InVTe4 (P3m1)

This crystal was derived from InVSe4 (P3m1; itself made from NbSe2 by substitution) by replacing Se by Te.

PBE+D3(BJ): plane-wave DFT (VASP), gave the structure
r2SCAN+rVV10: meta-GGA DFT (VASP), at the PBE+D3(BJ) geometry

Computing times, on virtual CPUs of a shared server
Method | k-points | One run
PBE+D3(BJ) (VASP) | 10×10×1 | 4.1 min on 12 CPUs
r2SCAN+rVV10 (VASP) | 10×10×1 | 26 min on 16 CPUs
One run is the wall time to compute the 12-atom cell from scratch, at fixed geometry with those k-points, plus any analysis of its bands, orbitals and charges, which differs between methods.

A machine-learned potential finds that this structure, once disturbed, distorts and gains at least 66 meV per atom. The density of states is a broadened average over interpolated bands, and can be 20% or more from the value at the Fermi level itself. The spins were started parallel, and another order may lie lower.

The crystal is trigonal (P3m1). Its primitive cell in POSCAR format:
InVTe4
1.0
3.5727 0 0
-1.7864 3.0941 0
0 0 28.3955
V Te In
2 8 2
Direct
0.3333 0.6667 0.5106
0 0 0.7396
0.3333 0.6667 0.9107
0.6667 0.3333 0.6787
0.6667 0.3333 0.3386
0.3333 0.6667 0.0715
0.6667 0.3333 0.8004
0.6667 0.3333 0.1791
0 0 0.4494
0 0 0.5711
0 0 0.9915
0 0 0.2587

Formation energy (eV/atom): PBE+D3(BJ) gives −0.074
Spin moment per atom (μB): PBE+D3(BJ) gives 0.15, r2SCAN+rVV10 gives 0.17
Volume per atom (Å³): PBE+D3(BJ) gives 26.16
Density of states within 0.4 eV of E_F (states/eV per atom): PBE+D3(BJ) gives 0.70, r2SCAN+rVV10 gives 0.59

It has no band gap in PBE+D3(BJ), and the states at the Fermi level are mainly Te p and V d.